Relaxed structures: CrNi6Sb

In CrNi6Sb, every Sb atom was replaced by P, As or Bi. Each began in the structure of CrNi6Sb, and the atoms and the lattice relaxed within its symmetry.

CrNi6Sb (P4/mmm), spin-polarized, relaxed in r2SCAN (VASP):
{"group": "P4/mmm", "cell": {"a": 3.626, "c": 7.175}, "sites": [["Cr", "1a", 0, 0, 0], ["Ni", "1c", 0.5, 0.5, 0], ["Ni", "1d", 0.5, 0.5, 0.5], ["Ni", "4i", 0, 0.5, 0.2382], ["Sb", "1b", 0, 0, 0.5]]}

CrNi6P (P4/mmm), spin-polarized, relaxed in PBEsol (VASP):
{"group": "P4/mmm", "cell": {"a": 3.472, "c": 6.939}, "sites": [["Cr", "1a", 0, 0, 0], ["Ni", "1c", 0.5, 0.5, 0], ["Ni", "1d", 0.5, 0.5, 0.5], ["Ni", "4i", 0, 0.5, 0.2542], ["P", "1b", 0, 0, 0.5]]}

CrNi6As (P4/mmm), spin-polarized, relaxed in PBEsol (VASP):
{"group": "P4/mmm", "cell": {"a": 3.511, "c": 7.061}, "sites": [["As", "1b", 0, 0, 0.5], ["Cr", "1a", 0, 0, 0], ["Ni", "1c", 0.5, 0.5, 0], ["Ni", "1d", 0.5, 0.5, 0.5], ["Ni", "4i", 0, 0.5, 0.2449]]}

CrNi6Bi (P4/mmm), spin-polarized, relaxed in PBEsol (VASP):
{"group": "P4/mmm", "cell": {"a": 3.65, "c": 7.24}, "sites": [["Bi", "1b", 0, 0, 0.5], ["Cr", "1a", 0, 0, 0], ["Ni", "1c", 0.5, 0.5, 0], ["Ni", "1d", 0.5, 0.5, 0.5], ["Ni", "4i", 0, 0.5, 0.2253]]}

CrNi6As (P4/mmm), held on the lattice of CrNi6Sb, spin-polarized, relaxed in r2SCAN (VASP):
{"group": "P4/mmm", "cell": {"a": 3.626, "c": 7.175}, "sites": [["As", "1b", 0, 0, 0.5], ["Cr", "1a", 0, 0, 0], ["Ni", "1c", 0.5, 0.5, 0], ["Ni", "1d", 0.5, 0.5, 0.5], ["Ni", "4i", 0, 0.5, 0.2514]]}

CrNi6As (P4/mmm), held on the lattice of CrNi6Sb, spin-polarized, relaxed in PBEsol (VASP):
{"group": "P4/mmm", "cell": {"a": 3.6, "c": 7.143}, "sites": [["As", "1b", 0, 0, 0.5], ["Cr", "1a", 0, 0, 0], ["Ni", "1c", 0.5, 0.5, 0], ["Ni", "1d", 0.5, 0.5, 0.5], ["Ni", "4i", 0, 0.5, 0.2446]]}
